Relaxed structures: Ti2Pd3Ag

Films of Ti2Pd3Ag were cut with (110) or (101) faces. Each has the bulk's composition, and bare surfaces. Indices refer to the conventional cell of the ordered crystal (P4/mmm). On the tetragonal axes of the simpler crystal in which Ti and Ag aren't told apart, (110) is of the type {110} and (101) is of the type {301}. The in-plane lattice was held at the bulk's, and all atoms relaxed.

The (110) surface of Ti2Pd3Ag (P4/mmm), 8.0 Å film, relaxed in PBEsol:
24
Lattice="11.3916 0 0 0 4.0025 0 0 0 18.9902" pbc="T T F"
Pd 3.531 0 6.537
Pd 7.861 0 6.537
Ti 1.869 2.001 6.495
Ag 5.696 2.001 6.463
Ti 9.523 2.001 6.495
Pd 0 0 6.6
Ti 1.881 0 8.516
Ag 5.696 0 8.456
Ti 9.511 0 8.516
Pd 0 2.001 8.487
Pd 3.653 2.001 8.465
Pd 7.738 2.001 8.465
Pd 0 0 10.503
Pd 3.653 0 10.525
Pd 7.738 0 10.525
Ti 1.881 2.001 10.474
Ag 5.696 2.001 10.534
Ti 9.511 2.001 10.474
Pd 0 2.001 12.39
Ti 1.869 0 12.496
Ag 5.696 0 12.527
Ti 9.523 0 12.496
Pd 3.531 2.001 12.454
Pd 7.861 2.001 12.454

The (101) surface of Ti2Pd3Ag (P4/mmm), 11.0 Å film, relaxed in PBEsol:
24
Lattice="11.7379 0 0 0 2.8302 0 0 0 23.0546" pbc="T T F"
Pd 8.055 1.415 6.559
Ti 1.908 0 6.728
Pd 11.434 1.415 7.315
Ag 5.771 0 7.483
Ti 9.327 0 8.155
Pd 3.401 1.415 8.244
Ti 1.107 0 9.092
Pd 7.48 1.415 9.406
Pd 10.476 1.415 10.102
Ag 5.006 0 10.18
Pd 2.575 1.415 10.913
Ti 8.539 0 11.389
Ti 0.501 0 11.665
Pd 6.466 1.415 12.141
Ag 4.035 0 12.875
Pd 10.303 1.415 12.952
Pd 1.561 1.415 13.649
Ti 7.933 0 13.962
Pd 5.64 1.415 14.81
Ti 11.451 0 14.9
Ag 3.269 0 15.572
Pd 9.345 1.415 15.74
Ti 7.133 0 16.327
Pd 0.985 1.415 16.496
